Relaxed structures: ZnCl2

In ZnCl2, one Zn atom in 10 was replaced by Ag or Au. All runs used one cell of 30 atoms, in which the atoms and the lattice relaxed.

ZnCl2 (I-42d), relaxed in PBEsol (Quantum ESPRESSO):
{"group": "I-42d", "cell": {"a": 5.485, "c": 10.049}, "sites": [["Cl", "8d", 0.2363, 0.75, 0.125], ["Zn", "4a", 0, 0, 0]]}

Ag substituting for Zn in ZnCl2 (I-42d), 1 in 10, spin-polarized, relaxed in PBEsol (Quantum ESPRESSO):
{"group": "I-4", "cell": {"a": 13.389, "c": 8.944}, "sites": [["Ag", "2c", 0, 0.5, 0.25], ["Cl", "8g", 0.0309, 0.6593, 0.6145], ["Cl", "8g", 0.0445, 0.1404, 0.8729], ["Cl", "8g", 0.0732, 0.1446, 0.3909], ["Cl", "8g", 0.0817, 0.6536, 0.1804], ["Cl", "8g", 0.2217, 0.7463, 0.8743], ["Zn", "2a", 0, 0, 0], ["Zn", "8g", 0.0857, 0.7953, 0.7432], ["Zn", "8g", 0.1079, 0.2983, 0.4828]]}

Au substituting for Zn in ZnCl2 (I-42d), 1 in 10, spin-polarized, relaxed in PBEsol (Quantum ESPRESSO):
{"group": "I-4", "cell": {"a": 13.68, "c": 8.708}, "sites": [["Au", "2c", 0, 0.5, 0.25], ["Cl", "8g", 0.0248, 0.6608, 0.6179], ["Cl", "8g", 0.046, 0.1368, 0.8702], ["Cl", "8g", 0.0789, 0.142, 0.399], ["Cl", "8g", 0.0937, 0.6462, 0.207], ["Cl", "8g", 0.2133, 0.7477, 0.8803], ["Zn", "2a", 0, 0, 0], ["Zn", "8g", 0.0815, 0.7954, 0.7427], ["Zn", "8g", 0.1088, 0.2968, 0.4785]]}
